Relaxed structures: Co3Ni4Sn4

The amount of Fe in Co3Ni4Sn4 was varied, by putting it in place of one Ni atom (next to 4 Co, 1 Ni and 6 Sn) in cells of 44 and 11 atoms. In each cell the atoms and the lattice relaxed.

Fe substituting for Ni (next to 4 Co, 1 Ni and 6 Sn) in Co3Ni4Sn4 (P3m1), 6.25% Fe, spin-polarized, relaxed in PBEsol (VASP):
{"group": "P3m1", "cell": {"a": 8.384, "c": 10.208}, "sites": [["Co", "1a", 0, 0, 0.89], ["Co", "1b", "1/3", "2/3", 0.5012], ["Co", "1c", "2/3", "1/3", 0.2375], ["Co", "3d", 0.0017, 0.5009, 0.869], ["Co", "3d", 0.1628, 0.3256, 0.2367], ["Co", "3d", 0.3342, 0.1671, 0.5243], ["Fe", "1a", 0, 0, 0.1258], ["Ni", "1a", 0, 0, 0.3787], ["Ni", "1a", 0, 0, 0.6329], ["Ni", "1c", "2/3", "1/3", 0.7345], ["Ni", "3d", 0.0004, 0.5002, 0.1222], ["Ni", "3d", 0.002, 0.501, 0.3732], ["Ni", "3d", 0.0029, 0.5015, 0.6236], ["Ni", "3d", 0.1649, 0.3298, 0.7415], ["Sn", "1b", "1/3", "2/3", 0.2418], ["Sn", "1b", "1/3", "2/3", 0.7585], ["Sn", "1c", "2/3", "1/3", 0.4861], ["Sn", "1c", "2/3", "1/3", 0.9938], ["Sn", "3d", 0.1658, 0.3316, 0.4901], ["Sn", "3d", 0.1742, 0.3485, 0.9939], ["Sn", "3d", 0.3339, 0.1669, 0.779], ["Sn", "3d", 0.3384, 0.1692, 0.2529]]}
